Relaxed structures: Ac2MnO2Se2

One point defect at a time was put into Ac2MnO2Se2: Se vacancy; O interstitial; Se interstitial. The perfect cell has 28 atoms. Its lattice was held, and the atoms relaxed.

Ac2MnO2Se2 (P-1), spin-polarized, relaxed in HSE06:
{"group": "P-1", "cell": {"a": 4.097, "b": 6.254, "c": 6.962, "alpha": 67.89, "beta": 72.9, "gamma": 70.88}, "sites": [["Ac", "2i", 0.1937, 0.3555, 0.2572], ["Mn", "1a", 0, 0, 0], ["O", "2i", 0.1926, 0.6921, 0.9226], ["Se", "2i", 0.4443, 0.7976, 0.3138]]}

Ac2MnO2Se2 (P-1), spin-polarized, relaxed in PBEsol:
{"group": "P-1", "cell": {"a": 4.083, "b": 6.148, "c": 6.848, "alpha": 68.09, "beta": 72.67, "gamma": 70.62}, "sites": [["Ac", "2i", 0.1935, 0.3532, 0.26], ["Mn", "1a", 0, 0, 0], ["O", "2i", 0.191, 0.6953, 0.9227], ["Se", "2i", 0.4472, 0.7954, 0.3103]]}

Ac2MnO2Se2 (P-1), spin-polarized, relaxed in r2SCAN:
{"group": "P-1", "cell": {"a": 4.113, "b": 6.247, "c": 6.962, "alpha": 68.13, "beta": 72.83, "gamma": 70.79}, "sites": [["Ac", "2i", 0.1937, 0.3549, 0.2579], ["Mn", "1a", 0, 0, 0], ["O", "2i", 0.1915, 0.6939, 0.9231], ["Se", "2i", 0.4449, 0.798, 0.3122]]}

A neutral Se vacancy in Ac2MnO2Se2 (P-1), 28-atom cell, spin-polarized, relaxed in HSE06:
27
Lattice="-3.8221 4.0978 6.3407 5.9092 6.1464 -0.0216 -2.0867 6.1457 -6.3179" pbc="T T T"
Mn 3.818 12.29 -6.323
Ac 0.546 8.203 -4.698
Se 3.293 10.247 -4.352
Se 0.549 10.254 -1.987
Se 0.539 14.349 -1.981
Ac -2.6 6.141 -1.625
Ac 3.29 8.204 -1.635
Ac -2.637 10.244 -1.613
O -1.968 4.112 -0.474
O 3.915 6.149 -0.498
O -1.958 8.181 -0.488
O -1.979 12.29 -0.472
Mn 0.026 8.108 -0.108
Mn 0.008 4.138 -0.025
Mn 0.007 12.323 -0.03
O 1.974 4.098 0.477
O 1.959 8.199 0.471
O -3.923 10.238 0.521
O 1.981 12.293 0.477
Ac 2.623 6.151 1.616
Ac -3.251 8.18 1.634
Ac 2.606 10.245 1.615
Se -0.547 2.042 1.991
Se -0.55 6.139 2.005
Se -0.629 10.262 2.089
Se -3.274 6.137 4.348
Ac -0.552 8.194 4.706

A neutral Se vacancy in Ac2MnO2Se2 (P-1), 28-atom cell, spin-polarized, relaxed in PBEsol:
27
Lattice="-3.7671 4.0837 6.2514 5.7997 6.1256 -0.0363 -2.031 6.124 -6.2132" pbc="T T T"
Mn 3.759 12.247 -6.242
Ac 0.551 8.176 -4.617
Se 3.219 10.211 -4.311
Se 0.571 10.23 -1.925
Se 0.558 14.291 -1.927
Ac -2.487 6.118 -1.599
Ac 3.241 8.18 -1.627
Ac -2.582 10.209 -1.607
O 3.853 6.124 -0.499
O -1.891 8.164 -0.475
O -1.919 12.244 -0.463
O -1.902 4.09 -0.448
Mn 0.023 8.173 -0.078
Mn 0.027 12.293 -0.091
Mn 0.004 4.062 0.012
O 1.936 12.253 0.449
O 1.914 4.084 0.46
O 1.9 8.166 0.455
O -3.874 10.205 0.521
Ac 2.562 6.128 1.61
Ac -3.21 8.146 1.625
Ac 2.531 10.213 1.603
Se -0.562 2.026 1.944
Se -0.57 6.112 1.947
Se -0.66 10.222 2.072
Se -3.206 6.1 4.307
Ac -0.553 8.16 4.617

A neutral Se vacancy in Ac2MnO2Se2 (P-1), 28-atom cell, spin-polarized, relaxed in r2SCAN:
27
Lattice="-3.8303 4.1131 6.3583 5.8994 6.1691 -0.035 -2.0687 6.1683 -6.3217" pbc="T T T"
Mn 3.822 12.332 -6.338
Ac 0.558 8.234 -4.703
Se 3.297 10.286 -4.375
Se 0.556 10.306 -1.975
Se 0.543 14.397 -1.971
Ac -2.554 6.162 -1.62
Ac 3.285 8.234 -1.646
Ac -2.631 10.284 -1.617
O -1.946 4.12 -0.462
O 3.913 6.169 -0.502
O -1.934 8.218 -0.482
O -1.962 12.336 -0.466
Mn 0.027 8.184 -0.108
Mn 0.017 12.383 -0.06
Mn 0.009 4.121 -0.021
O 1.953 4.112 0.469
O 1.938 8.229 0.464
O -3.931 10.276 0.529
O 1.971 12.338 0.463
Ac 2.609 6.173 1.622
Ac -3.251 8.206 1.646
Ac 2.589 10.285 1.617
Se -0.552 2.04 1.991
Se -0.558 6.156 1.991
Se -0.648 10.301 2.108
Se -3.281 6.145 4.371
Ac -0.569 8.223 4.709

A neutral O interstitial in Ac2MnO2Se2 (P-1), 28-atom cell, spin-polarized, relaxed in HSE06:
29
Lattice="-3.8221 4.0978 6.3407 5.9092 6.1464 -0.0216 -2.0867 6.1457 -6.3179" pbc="T T T"
Ac 0.437 8.235 -4.753
Se 3.185 10.226 -4.301
O -0.329 10.232 -3.174
Se 0.494 6.195 -2.045
Se 0.525 14.311 -1.998
Ac -2.566 10.261 -1.692
Se 0.673 10.257 -1.663
Ac -2.646 6.185 -1.626
Ac 3.265 8.151 -1.638
O -2.037 4.1 -0.517
O 3.901 6.098 -0.537
O -1.997 8.228 -0.511
O -1.999 12.307 -0.525
Mn -0.056 4.089 -0.1
Mn -0.045 8.118 0.097
Mn -0.062 12.4 0.101
O 1.907 4.097 0.319
O -3.974 10.249 0.449
O 1.952 8.184 0.484
O 1.947 12.296 0.484
Ac 2.569 6.077 1.596
Ac -3.325 8.232 1.597
Ac 2.633 10.232 1.627
Se -0.642 2.001 1.909
Se -0.631 6.171 1.91
Se -0.562 10.25 1.979
Se -3.312 6.132 4.3
Ac -0.585 8.188 4.623
Mn 2.061 10.248 6.244

A neutral O interstitial in Ac2MnO2Se2 (P-1), 28-atom cell, spin-polarized, relaxed in PBEsol:
29
Lattice="-3.7671 4.0837 6.2514 5.7997 6.1256 -0.0363 -2.031 6.124 -6.2132" pbc="T T T"
Ac 0.443 8.208 -4.659
Se 3.122 10.182 -4.25
O -0.343 10.193 -3.155
Se 0.521 6.164 -1.992
Se 0.548 14.269 -1.934
Ac -2.511 10.226 -1.675
Ac -2.574 6.164 -1.606
Ac 3.215 8.121 -1.632
Se 0.666 10.227 -1.614
O -1.979 4.081 -0.5
O 3.85 6.074 -0.536
O -1.94 8.201 -0.49
O -1.94 12.269 -0.51
Mn -0.052 4.075 -0.107
Mn -0.047 8.11 0.112
Mn -0.055 12.347 0.091
O 1.855 4.083 0.299
O 1.894 8.156 0.478
O -3.92 10.218 0.453
O 1.892 12.246 0.473
Ac 2.511 6.052 1.585
Ac -3.287 8.203 1.597
Ac 2.579 10.195 1.618
Se -0.652 1.989 1.861
Se -0.642 6.155 1.851
Se -0.574 10.217 1.919
Se -3.239 6.11 4.265
Ac -0.573 8.16 4.529
Mn 2.01 10.224 6.137

A neutral O interstitial in Ac2MnO2Se2 (P-1), 28-atom cell, spin-polarized, relaxed in r2SCAN:
29
Lattice="-3.8303 4.1131 6.3583 5.8994 6.1691 -0.035 -2.0687 6.1683 -6.3217" pbc="T T T"
Ac 0.448 8.265 -4.753
Se 3.188 10.257 -4.321
O -0.333 10.268 -3.191
Se 0.503 6.216 -2.041
Se 0.531 14.366 -1.987
Ac 3.265 8.18 -1.65
Ac -2.557 10.299 -1.694
Se 0.671 10.297 -1.659
Ac -2.632 6.208 -1.626
O -2.019 4.114 -0.509
O 3.907 6.12 -0.543
O -1.982 8.26 -0.503
O -1.983 12.352 -0.518
Mn -0.054 4.105 -0.102
Mn -0.047 8.158 0.104
Mn -0.06 12.439 0.098
O 1.893 4.112 0.313
O 1.935 8.215 0.48
O -3.981 10.288 0.457
O 1.931 12.339 0.479
Ac 2.56 6.099 1.599
Ac -3.331 8.263 1.611
Ac 2.625 10.269 1.629
Se -0.645 2.007 1.904
Se -0.634 6.2 1.902
Se -0.565 10.287 1.971
Se -3.314 6.153 4.325
Ac -0.591 8.218 4.627
Mn 2.044 10.291 6.246

A neutral Se interstitial in Ac2MnO2Se2 (P-1), 28-atom cell, spin-polarized, relaxed in HSE06:
29
Lattice="-3.8221 4.0978 6.3407 5.9092 6.1464 -0.0216 -2.0867 6.1457 -6.3179" pbc="T T T"
Ac 0.42 8.158 -4.887
Se 3.224 10.264 -4.295
Se 0.587 5.995 -2.002
Se 0.396 9.022 -2.035
Se 0.44 11.367 -2.028
Ac 3.352 8.204 -1.666
Ac -2.557 6.231 -1.551
Ac -2.555 10.203 -1.606
O 3.973 6.122 -0.622
O -1.986 4.122 -0.509
O -2.008 12.316 -0.48
O -2.008 8.198 -0.327
Mn 0.011 4.112 -0.084
Mn -0.052 12.405 0.32
O 1.981 4.116 0.394
Mn -0.04 8.17 0.385
O -3.947 10.17 0.439
O 2.024 8.249 0.502
O 1.998 12.316 0.59
Ac 2.682 6.181 1.447
Ac 2.709 10.259 1.641
Ac -3.319 8.203 1.709
Se -0.589 2.048 1.932
Se -0.522 6.123 1.981
Se -0.517 10.277 1.968
Se 2.667 8.303 4.3
Se -3.217 6.127 4.373
Ac -0.517 8.159 4.624
Mn 2.113 10.184 6.177

A neutral Se interstitial in Ac2MnO2Se2 (P-1), 28-atom cell, spin-polarized, relaxed in PBEsol:
29
Lattice="-3.7671 4.0837 6.2514 5.7997 6.1256 -0.0363 -2.031 6.124 -6.2132" pbc="T T T"
Ac 0.398 8.138 -4.819
Se 3.148 10.23 -4.256
Se 0.613 5.978 -1.952
Se 0.379 8.919 -1.979
Se 0.443 11.305 -1.981
Se 0.599 14.373 -1.961
Ac 3.313 8.183 -1.665
Ac -2.474 10.168 -1.594
Ac -2.485 6.227 -1.531
O 3.932 6.097 -0.642
O -1.925 4.113 -0.499
O -1.94 12.284 -0.47
O -1.958 8.176 -0.284
Mn 0.01 4.112 -0.091
Mn -0.057 12.352 0.332
O 1.923 4.111 0.355
Mn -0.055 8.184 0.445
O -3.893 10.127 0.435
O 1.959 8.239 0.495
O 1.936 12.273 0.579
Ac 2.618 6.163 1.418
Ac 2.655 10.229 1.631
Ac -3.285 8.177 1.718
Se -0.617 2.048 1.888
Se -0.531 6.103 1.913
Se -0.532 10.262 1.907
Se -3.135 6.099 4.346
Ac -0.497 8.126 4.516
Mn 2.067 10.121 6.05

A neutral Se interstitial in Ac2MnO2Se2 (P-1), 28-atom cell, spin-polarized, relaxed in r2SCAN:
29
Lattice="-3.8303 4.1131 6.3583 5.8994 6.1691 -0.035 -2.0687 6.1683 -6.3217" pbc="T T T"
Ac 0.424 8.191 -4.896
Se 3.226 10.293 -4.32
Se 0.593 6.005 -1.998
Se 0.395 9.028 -2.03
Se 0.446 11.394 -2.024
Ac 3.356 8.237 -1.678
Ac -2.54 10.243 -1.606
Ac -2.541 6.26 -1.55
O 3.981 6.143 -0.632
O -1.969 4.139 -0.504
O -1.992 12.367 -0.473
O -1.998 8.232 -0.312
Mn 0.011 4.135 -0.086
Mn -0.054 12.443 0.319
O 1.964 4.134 0.384
Mn -0.045 8.221 0.402
O -3.953 10.208 0.444
O 2.007 8.284 0.503
O 1.981 12.362 0.585
Ac 2.674 6.205 1.448
Ac 2.702 10.3 1.643
Ac -3.326 8.234 1.724
Se -0.599 2.06 1.931
Se -0.526 6.156 1.965
Se -0.52 10.322 1.954
Se 2.651 8.335 4.314
Se -3.217 6.147 4.4
Ac -0.521 8.188 4.625
Mn 2.1 10.214 6.166
